Relaxed structures: TiSi2C3

One point defect at a time was put into TiSi2C3: C vacancy (site 2 of 6); C interstitial. The perfect cell has 48 atoms. Its lattice was held, and the atoms relaxed.

A neutral C vacancy (site 2 of 6) in TiSi2C3 (Cm), 48-atom cell, spin-polarized, relaxed in HSE06:
47
Lattice="-0.0076 6.3275 -5.0751 0.0076 6.3275 5.0751 8.3069 -1.5819 0.0117" pbc="T T T"
C 6.502 4.805 -4.435
C 3.544 6.331 -4.39
Si 6.475 4.786 -2.553
Si 0.911 7.908 -2.582
Si 6.471 7.869 -2.552
Si 3.665 3.187 -2.535
Si 0.947 4.762 -2.543
Si 3.657 6.333 -2.524
C 7.4 3.213 -1.994
C 4.626 4.754 -2.013
C 7.395 6.327 -1.968
C 4.621 7.907 -2.006
C 1.857 3.198 -1.894
C 1.831 6.342 -1.905
C 1.824 9.471 -1.905
Ti 7.408 0 -0.339
Si 1.829 0.009 0.011
Si 1.832 3.158 0.01
Si 1.828 6.325 0.006
Si 1.833 9.492 0.005
Ti 4.596 1.577 0.094
Ti 7.41 3.164 0.083
Ti 4.605 4.744 0.092
Ti 7.418 6.327 0.085
Ti 4.609 7.905 0.093
Ti 7.412 9.49 0.077
Ti 4.599 11.083 0.097
C 6.505 1.52 0.641
C 0.977 1.584 0.593
C 3.562 3.17 0.681
C 1.036 4.743 0.654
C 3.558 6.325 0.669
C 1.035 7.91 0.693
C 3.564 9.483 0.67
C 1.037 11.075 0.652
C 6.478 4.765 0.781
C 6.482 7.891 0.782
Si 0.957 4.73 2.533
Si 3.67 6.317 2.544
Si 3.651 3.145 2.551
Si 6.425 4.689 2.634
Si 1.063 7.913 2.557
Si 6.428 7.962 2.636
C 7.41 3.114 3.076
C 4.574 4.728 3.091
C 4.57 7.92 3.085
C 1.862 6.301 3.181

A neutral C vacancy (site 2 of 6) in TiSi2C3 (Cm), 48-atom cell, spin-polarized, relaxed in PBEsol:
47
Lattice="-0.0091 6.3307 -5.0687 0.0091 6.3307 5.0687 8.3176 -1.5827 0.0141" pbc="T T T"
C 6.518 4.821 -4.427
C 3.541 6.335 -4.387
Si 0.911 7.912 -2.579
Si 3.67 3.19 -2.531
Si 0.947 4.765 -2.542
Si 6.48 4.789 -2.538
Si 3.664 6.336 -2.515
Si 6.477 7.875 -2.536
C 7.41 3.217 -1.996
C 4.633 4.757 -2.008
C 7.405 6.331 -1.965
C 4.629 7.911 -2.005
C 1.856 3.2 -1.898
C 1.833 6.346 -1.909
C 1.826 9.475 -1.909
Ti 7.418 0.001 -0.331
Si 1.823 0.009 0.005
Si 1.828 3.16 0.004
Si 1.824 6.329 0
Si 1.83 9.496 0
Ti 4.609 1.575 0.099
Ti 7.418 3.167 0.084
Ti 4.62 4.746 0.106
Ti 7.426 6.33 0.084
Ti 4.623 7.909 0.106
Ti 7.418 9.493 0.084
Ti 4.611 11.092 0.099
C 6.524 1.51 0.643
C 0.973 1.585 0.59
C 1.038 4.746 0.65
C 1.038 11.079 0.648
C 3.563 3.168 0.676
C 3.558 6.329 0.663
C 1.038 7.914 0.688
C 3.567 9.492 0.664
C 6.494 4.766 0.789
C 6.496 7.893 0.791
Si 3.658 3.144 2.55
Si 0.958 4.732 2.528
Si 3.674 6.322 2.541
Si 1.046 7.918 2.553
Si 6.443 4.702 2.651
Si 6.442 7.954 2.653
C 7.422 3.114 3.074
C 4.58 4.73 3.081
C 4.574 7.924 3.077
C 1.861 6.304 3.171

A neutral C vacancy (site 2 of 6) in TiSi2C3 (Cm), 48-atom cell, spin-polarized, relaxed in r2SCAN:
47
Lattice="-0.0064 6.334 -5.1016 0.0064 6.334 5.1016 8.3201 -1.5835 0.0097" pbc="T T T"
C 6.514 4.814 -4.451
C 3.546 6.338 -4.406
Si 3.671 3.191 -2.552
Si 0.95 4.767 -2.557
Si 6.485 4.792 -2.57
Si 0.913 7.916 -2.593
Si 6.482 7.877 -2.568
Si 3.665 6.339 -2.54
C 7.413 3.218 -2.014
C 4.634 4.759 -2.028
C 7.407 6.334 -1.986
C 4.629 7.914 -2.023
C 1.86 3.202 -1.9
C 1.835 6.347 -1.911
C 1.828 9.481 -1.911
Ti 7.421 0.001 -0.346
Si 1.831 0.009 0.012
Si 1.835 3.161 0.011
Si 1.831 6.331 0.006
Si 1.836 9.502 0.006
Ti 4.603 1.578 0.087
Ti 7.423 3.167 0.075
Ti 4.613 4.749 0.088
Ti 7.432 6.334 0.078
Ti 4.617 7.913 0.088
Ti 7.425 9.499 0.072
Ti 4.606 11.095 0.088
C 0.983 1.586 0.604
C 6.517 1.519 0.651
C 3.562 3.172 0.69
C 1.043 4.748 0.664
C 3.559 6.332 0.679
C 1.044 7.918 0.7
C 3.565 9.495 0.679
C 1.044 11.086 0.662
C 6.489 4.768 0.788
C 6.492 7.899 0.789
Si 0.958 4.735 2.545
Si 3.656 3.147 2.56
Si 6.435 4.692 2.643
Si 3.674 6.324 2.553
Si 1.06 7.921 2.568
Si 6.436 7.971 2.644
C 7.422 3.116 3.087
C 4.58 4.732 3.098
C 4.575 7.929 3.093
C 1.864 6.308 3.202

A neutral C interstitial in TiSi2C3 (Cm), 48-atom cell, relaxed in HSE06:
49
Lattice="-0.0076 6.3275 -5.0751 0.0076 6.3275 5.0751 8.3069 -1.5819 0.0117" pbc="T T T"
C 3.456 6.315 -4.41
C 6.561 5.02 -4.271
Si 3.694 3.168 -2.553
Si 0.966 4.735 -2.539
Si 3.671 6.323 -2.544
Si 0.958 7.913 -2.504
Si 6.54 4.763 -2.365
Si 6.529 7.888 -2.369
C 7.43 3.132 -1.955
C 4.646 4.746 -2.029
C 4.637 7.906 -2.028
C 1.861 3.154 -1.911
C 1.861 6.312 -1.91
C 1.873 9.506 -1.916
C 7.456 6.33 -1.84
Ti 7.738 0.009 -0.335
Si 1.787 -0.011 0.001
Si 1.883 3.164 0.013
Ti 4.593 4.719 0.047
Si 1.867 6.309 -0.022
Si 1.87 9.513 -0.025
Ti 4.615 1.481 0.063
Ti 7.412 3.009 0.12
Ti 4.568 7.941 0.052
Ti 7.389 9.643 0.084
Ti 4.621 11.163 0.066
Ti 7.433 6.337 0.26
C 6.018 -0.002 0.551
C 6.466 4.64 0.624
C 1.046 4.743 0.641
C 1.118 7.911 0.58
C 6.441 8.028 0.626
C 0.998 11.05 0.646
C 1.087 1.601 0.699
C 3.603 3.138 0.657
C 3.585 6.317 0.662
C 3.58 9.534 0.663
C 6.559 1.308 0.802
Si 1.05 7.912 2.414
Si 3.698 3.163 2.52
Si 0.982 4.747 2.523
Si 6.466 4.713 2.48
Si 3.692 6.325 2.522
Si 6.462 7.953 2.483
C 7.442 6.334 2.723
C 4.643 4.747 3.05
C 4.638 7.907 3.047
C 7.439 3.191 3.091
C 1.848 6.335 3.157

A neutral C interstitial in TiSi2C3 (Cm), 48-atom cell, relaxed in PBEsol:
49
Lattice="-0.0091 6.3307 -5.0687 0.0091 6.3307 5.0687 8.3176 -1.5827 0.0141" pbc="T T T"
C 3.456 6.323 -4.409
C 6.581 5.027 -4.268
Si 3.701 3.169 -2.546
Si 0.967 4.738 -2.538
Si 3.68 6.327 -2.543
Si 0.958 7.916 -2.5
Si 6.549 4.761 -2.345
Si 6.538 7.896 -2.349
C 7.443 3.13 -1.954
C 4.654 4.749 -2.032
C 4.646 7.911 -2.031
C 1.863 3.156 -1.914
C 1.864 6.315 -1.913
C 1.873 9.51 -1.918
C 7.467 6.333 -1.837
Ti 7.751 0.007 -0.338
Si 1.78 -0.013 -0.009
Si 1.878 3.168 0.005
Si 1.863 6.311 -0.026
Si 1.866 9.517 -0.029
Ti 4.63 1.492 0.075
Ti 7.418 3.006 0.13
Ti 4.598 4.724 0.052
Ti 4.575 7.943 0.057
Ti 7.397 9.652 0.093
Ti 4.634 11.162 0.077
Ti 7.433 6.339 0.264
C 6.018 -0.003 0.579
C 6.469 4.643 0.621
C 1.049 4.745 0.637
C 1.116 7.914 0.573
C 6.447 8.03 0.624
C 1.004 11.055 0.644
C 1.089 1.603 0.696
C 3.601 3.137 0.655
C 3.583 6.322 0.663
C 3.58 9.54 0.662
C 6.583 1.302 0.798
Si 1.051 7.916 2.409
Si 3.704 3.165 2.521
Si 0.983 4.748 2.516
Si 6.476 4.716 2.487
Si 3.7 6.33 2.526
Si 6.474 7.957 2.491
C 7.453 6.337 2.716
C 4.65 4.749 3.048
C 4.648 7.912 3.045
C 7.453 3.196 3.085
C 1.852 6.338 3.147

A neutral C interstitial in TiSi2C3 (Cm), 48-atom cell, relaxed in r2SCAN:
49
Lattice="-0.0064 6.334 -5.1016 0.0064 6.334 5.1016 8.3201 -1.5835 0.0097" pbc="T T T"
C 3.458 6.324 -4.423
C 6.569 5.025 -4.294
Si 3.701 3.173 -2.57
Si 0.969 4.741 -2.554
Si 3.678 6.33 -2.559
Si 0.963 7.921 -2.517
Si 6.547 4.768 -2.387
Si 6.538 7.898 -2.39
C 7.442 3.137 -1.982
C 4.653 4.752 -2.042
C 4.645 7.914 -2.042
C 1.863 3.157 -1.917
C 1.864 6.318 -1.913
C 7.468 6.336 -1.861
C 1.876 9.515 -1.92
Ti 7.757 0.009 -0.336
Si 1.791 -0.011 0
Si 1.886 3.168 0.014
Ti 4.601 4.725 0.045
Si 1.869 6.316 -0.02
Ti 4.576 7.948 0.049
Si 1.873 9.521 -0.023
Ti 4.621 1.487 0.052
Ti 7.426 3.014 0.102
Ti 7.404 9.65 0.081
Ti 4.627 11.173 0.054
Ti 7.444 6.34 0.245
C 6.024 0 0.546
C 6.477 4.643 0.637
C 1.123 7.919 0.592
C 6.452 8.031 0.637
C 1.097 1.603 0.711
C 3.604 3.14 0.668
C 1.053 4.748 0.651
C 3.584 6.324 0.672
C 3.582 9.545 0.674
C 1.009 11.062 0.657
C 6.569 1.312 0.806
Si 1.045 7.92 2.429
Si 3.703 3.165 2.531
Si 6.479 4.718 2.492
Si 0.982 4.751 2.536
Si 3.697 6.332 2.531
Si 6.474 7.957 2.494
C 7.454 6.34 2.744
C 7.45 3.192 3.103
C 4.649 4.752 3.057
C 4.645 7.916 3.055
C 1.85 6.342 3.178
